Trigonal CaMgPd2Al2 from first principles

CaMgPd2Al2 was derived from CaMgPd2Ga2 (P-3m1) by replacing Ga by Al.

We optimised the atoms and lattice with plane-wave r2SCAN in our DFT code, keeping the symmetry. For comparison we relaxed it with PBEsol (our DFT code).

Computing times, on virtual CPUs of a shared AMD EPYC server
Method | k-points | One run
r2SCAN (our DFT code) | 9×9×5 | 36 s on 1 CPU
PBEsol (our DFT code) | 9×9×5 | 21 s on 1 CPU
MS2 (GPAW) | 9×9×5 | not given
HSE06 (our DFT code) | 7×7×4 | 44 s on 2 CPUs
HISS (our DFT code) | 7×7×4 | 41 s on 2 CPUs
One run is the wall time to compute the 6-atom cell from scratch, at fixed geometry with those k-points, plus any analysis of its bands, orbitals and charges, which differs between methods.

The plasma energy is the unscreened one, from the bands' slopes on the Fermi surface, which was sampled on a fine grid of its own, and not on the k-mesh. It is not the plasmon's energy, which is shifted by transitions between bands. Among metals that have been measured, Drude fits to optical data mostly come within 10% of such values for simple and noble metals. They are up to about 40% lower for transition metals and their compounds, and lower still for strongly correlated ones. The mean over directions is a root mean square, and can be far from the value in any one direction: here the values in the basal plane and along c differ by a factor of up to 1.5. The resistivity is only the part that phonons cause in a perfect, ordered crystal, by the Boltzmann equation with harmonic phonons and no thermal expansion. In tests, half of 74 compounds measured 1.1 to 2 times r2SCAN's value, or 1.2 to 2.1 times PBEsol's, in part from their defects. A quarter measured more, carbides often several times as much, and a few about a third less than was computed. The mean over directions is the inverse of the mean conductivity, and is near a polycrystal's value.

Method | Formation energy (eV/atom) | Volume per atom (Å³) | Resistivity from phonons at 300 K (mean over directions), in μΩ cm | Drude plasma energy (mean over directions), in eV
r2SCAN | −0.684 | 19.36 | 12.7 | 6.22
PBEsol | −0.652 | 18.84 | 14.3 | 6.25

It has no band gap in r2SCAN. It has none in HSE06 or HISS either. GAM in the program VASP disagrees on the formation energy, giving −0.342 eV/atom. Local-orbital optB88-vdW in the program CP2K has no result, as it failed a test of convergence.

At 0 K, r2SCAN finds no imaginary vibration in a supercell of 192 atoms.

The crystal is trigonal (P-3m1). Its primitive cell in JSON:
{"lattice_angstrom": [[4.4034, 0.0, 0.0], [-2.2017, 3.8135, 0.0], [0.0, 0.0, 6.9172]], "species": ["Mg", "Ca", "Al", "Al", "Pd", "Pd"], "fractional": [[0.0, 0.0, 0.5], [0.0, 0.0, 0.0], [0.3333, 0.6667, 0.6913], [0.6667, 0.3333, 0.3087], [0.3333, 0.6667, 0.313], [0.6667, 0.3333, 0.687]]}